Crystal record: MgZnCd8Se10 (Pm)

MgZnCd8Se10 was built from MgCd4Se5 (R3m; itself made from CdSe by substitution) by replacing 50% of the Mg by Zn in an ordered pattern.

Structure relaxed by PBE in the program VASP. Also run on that structure: the hybrid HSE06@PBE (GPAW). Relaxed separately: the machine-learned potential PET-OMAD-S.

Computing times, on virtual CPUs of a shared server
Method | k-points | One run
PBE (VASP) | 5×3×1 | not given
TPSS (VASP) | 5×3×1 | not given
HSE06@PBE (GPAW) | 3×2×1 | 2.5 min on 6 CPUs
PET-OMAD-S | n/a | under 1 s on 1 CPU
One run is the wall time to compute the 20-atom cell from scratch, at fixed geometry with those k-points, plus any analysis of its bands, orbitals and charges, which differs between methods.

The crystal is monoclinic (Pm). Its primitive cell in extended XYZ format, in Å:
20
Lattice="2.1701 -3.7588 0 6.5053 3.7558 0.0003 2.169 1.2523 17.7151" pbc="T T T"
Zn 4.344 2.508 14.165
Mg 8.668 2.498 14.145
Se 4.333 2.502 16.655
Se 8.679 2.505 16.726
Se 4.394 0.031 13.448
Se 6.447 3.722 13.41
Se 6.505 1.25 9.779
Se 2.172 1.254 9.832
Se 4.33 2.5 6.18
Se 2.177 -1.249 6.209
Se 4.332 -0.005 2.567
Se 6.512 3.76 2.599
Cd 6.498 1.246 17.601
Cd 2.176 1.256 17.639
Cd 4.355 0.008 10.764
Cd 6.491 3.748 10.725
Cd 6.503 1.249 7.102
Cd 2.172 1.254 7.151
Cd 4.332 2.501 3.499
Cd 2.175 -1.25 3.531

At 0 K, PET-OMAD-S finds no imaginary vibration in a supercell of 40 atoms.

Property | Method and value
Band gap (eV) | PBE gives 0.64, HSE06@PBE gives 1.42
Formation energy (eV/atom) | PBE gives −0.683, PET-OMAD-S gives −0.633
Volume per atom (Å³) | PBE gives 28.88, PET-OMAD-S gives 27.35
Bulk modulus (GPa) | PET-OMAD-S gives 51

In PBE the gap is direct in this ordered cell; the valence edge is mainly Se p; the conduction edge is mainly Cd s and Se s.